Relaxed structures: LaGaO3

In LaGaO3, a fraction x of the Ga atoms was replaced by Al. Every composition used one cell of 20 atoms with 4 of these sites, and the atoms and the lattice relaxed.

LaGaO3 (Pnma), relaxed in PBEsol:
{"group": "Pnma", "cell": {"a": 5.497, "b": 7.767, "c": 5.5}, "sites": [["Ga", "4a", 0, 0, 0], ["La", "4c", 0.028, 0.75, 0.4932], ["O", "4c", 0.0119, 0.25, 0.0733], ["O", "8d", 0.2202, 0.0396, 0.721]]}

LaGaO3 (Pnma), relaxed in HISS:
{"group": "Pnma", "cell": {"a": 5.472, "b": 7.742, "c": 5.49}, "sites": [["Ga", "4a", 0, 0, 0], ["La", "4c", 0.0223, 0.75, 0.4945], ["O", "4c", 0.0093, 0.25, 0.0684], ["O", "8d", 0.2253, 0.0366, 0.7259]]}

La4AlGa3O12 (P-1), relaxed in HISS (doubtful: this method may have relaxed the cell to another structure than the given one):
{"group": "P-1", "cell": {"a": 5.42, "b": 5.462, "c": 7.692, "alpha": 90.02, "beta": 90.58, "gamma": 90.01}, "sites": [["Al", "1b", 0, 0, 0.5], ["Ga", "1a", 0, 0, 0], ["Ga", "1e", 0.5, 0.5, 0], ["Ga", "1h", 0.5, 0.5, 0.5], ["La", "2i", 0.0073, 0.4991, 0.7472], ["La", "2i", 0.4927, 0.9982, 0.253], ["O", "2i", 0.0027, 0.0572, 0.2553], ["O", "2i", 0.2167, 0.7175, 0.0297], ["O", "2i", 0.2361, 0.2552, 0.5296], ["O", "2i", 0.2555, 0.7647, 0.4713], ["O", "2i", 0.2826, 0.2171, 0.9703], ["O", "2i", 0.4975, 0.5579, 0.749]]}

La2AlGaO6 (P21/c), relaxed in r2SCAN (doubtful: the cell's symmetry or starting geometry may have kept it from a lower structure):
{"group": "P2_1/c", "cell": {"a": 5.46, "b": 5.424, "c": 9.402, "beta": 125.45}, "sites": [["Al", "2d", 0.5, 0, 0.5], ["Ga", "2a", 0, 0, 0], ["La", "4e", 0.253, 0.5002, 0.2501], ["O", "4e", 0.1967, 0.5001, 0.7546], ["O", "4e", 0.2849, 0.2455, 0.5304], ["O", "4e", 0.2856, 0.7462, 0.0304]]}

La2AlGaO6 (P21/c), relaxed in HISS (doubtful: the cell's symmetry or starting geometry may have kept it from a lower structure):
{"group": "P2_1/c", "cell": {"a": 5.431, "b": 5.393, "c": 9.353, "beta": 125.43}, "sites": [["Al", "2d", 0.5, 0, 0.5], ["Ga", "2a", 0, 0, 0], ["La", "4e", 0.2531, 0.5008, 0.2501], ["O", "4e", 0.197, 0.5003, 0.7543], ["O", "4e", 0.2841, 0.2454, 0.5302], ["O", "4e", 0.2854, 0.7468, 0.0302]]}

La2AlGaO6 (P21/c), relaxed in HSE06 (doubtful: the cell's symmetry or starting geometry may have kept it from a lower structure):
{"group": "P2_1/c", "cell": {"a": 5.452, "b": 5.411, "c": 9.387, "beta": 125.42}, "sites": [["Al", "2d", 0.5, 0, 0.5], ["Ga", "2a", 0, 0, 0], ["La", "4e", 0.254, 0.5026, 0.2502], ["O", "4e", 0.1928, 0.5011, 0.7546], ["O", "4e", 0.2845, 0.2427, 0.5328], ["O", "4e", 0.2909, 0.7491, 0.0328]]}

La4Al3GaO12 (P-1), relaxed in r2SCAN:
{"group": "P-1", "cell": {"a": 5.386, "b": 5.402, "c": 7.651, "alpha": 90.01, "beta": 90.31, "gamma": 90.0}, "sites": [["Al", "1b", 0, 0, 0.5], ["Al", "1e", 0.5, 0.5, 0], ["Al", "1h", 0.5, 0.5, 0.5], ["Ga", "1a", 0, 0, 0], ["La", "2i", 0.0023, 0.4998, 0.7477], ["La", "2i", 0.4979, 0.9989, 0.2524], ["O", "2i", 0, 0.0347, 0.7445], ["O", "2i", 0.2229, 0.2867, 0.0169], ["O", "2i", 0.2324, 0.7318, 0.5164], ["O", "2i", 0.2682, 0.2323, 0.4833], ["O", "2i", 0.2865, 0.7768, 0.9828], ["O", "2i", 0.4991, 0.4661, 0.7489]]}

La4Al3GaO12 (P-1), relaxed in HISS:
{"group": "P-1", "cell": {"a": 5.356, "b": 5.375, "c": 7.61, "alpha": 90.01, "beta": 90.36, "gamma": 90.01}, "sites": [["Al", "1b", 0, 0, 0.5], ["Al", "1e", 0.5, 0.5, 0], ["Al", "1h", 0.5, 0.5, 0.5], ["Ga", "1a", 0, 0, 0], ["La", "2i", 0.002, 0.4997, 0.7476], ["La", "2i", 0.4983, 0.9991, 0.2524], ["O", "2i", 0.0003, 0.0349, 0.7447], ["O", "2i", 0.2239, 0.2851, 0.0172], ["O", "2i", 0.2324, 0.7317, 0.5164], ["O", "2i", 0.2683, 0.2322, 0.4832], ["O", "2i", 0.2849, 0.7758, 0.9825], ["O", "2i", 0.4993, 0.4657, 0.7488]]}
